Crystal record: Ti4PtAg (P4/mmm)

Ti4PtAg was derived from Ti4AuAg (P4/mmm) by replacing Au by Pt.

The DFT code relaxed the cell in r2SCAN, with the DFT code's soft PAW datasets, plane waves to 500 eV, Gaussian smearing of 0.1 eV. A copy was also relaxed with the hybrid HSE06, PBEsol and the machine-learned potential MACE-MPA-0.

Computing times, on virtual CPUs of a shared Intel Xeon server
Method | k-points | One run
r2SCAN | 14×14×4 | 2.7 min on 1 CPU
PBEsol | 14×14×4 | 74 s on 1 CPU
r2SCAN+SOC | 14×14×4 | 3.7 min on 2 CPUs
HSE06 | 11×11×3 | 2 min on 4 CPUs
MACE-MPA-0 | n/a | 1.2 s on 1 CPU
PBEsol+DMFT (w2dynamics) | 16×16×4 | not given
One run is the wall time to compute the 6-atom cell from scratch, at fixed geometry with those k-points, plus any analysis of its bands, orbitals and charges, which differs between methods. DMFT's k-points and times are for primitive cells, which can have fewer atoms, and one run covers its bands and all the iterations of its loop.

HSE06 tends to make a metal's bands too wide and its moments too large, so a GGA is often nearer to measurement. The density of states is a broadened average over interpolated bands, and can be 20% or more from the value at the Fermi level itself.

The crystal is tetragonal (P4/mmm). Its primitive cell in extended XYZ format, in Å:
6
Lattice="3.0749 0 0 0 3.0749 0 0 0 10.5295" pbc="T T T"
Ti 0 0 3.635
Ti 0 0 6.895
Ti 1.537 1.537 1.888
Ti 1.537 1.537 8.641
Ag 0 0 0
Pt 1.537 1.537 5.265

At 0 K, r2SCAN finds no imaginary vibration at the zone centre.

Property | r2SCAN | HSE06 | PBEsol | MACE-MPA-0
Formation energy (eV/atom) | −0.390 | −0.402 | −0.376 | −0.375
Volume per atom (Å³) | 16.59 | 16.55 | 16.18 | 16.65
Bulk modulus (GPa) | n/a | n/a | 145 | 140
Density of states at E_F (states/eV per atom) | 0.54 | 0.43 | 0.58 | n/a
Shear modulus (GPa) | n/a | n/a | 56 | 52
Debye temperature from elasticity (K) | n/a | n/a | 340 | 329
Highest phonon at Γ (cm⁻¹) | 319 | 337 | 318 | 301

It has no band gap in r2SCAN, and the states at the Fermi level are mainly Ti d. It has none in HSE06 either. The force field EAM disagrees on the shear modulus, giving 30 GPa. Dynamical mean-field theory (PBEsol+DMFT in w2dynamics; U = 3.7 eV and J = 0.57 eV on Ti d) describes the paramagnet at 600 K. Such results depend on U and J. The paramagnet is a Fermi liquid. It has a mass enhancement of 1.1 and no large unscreened d moment.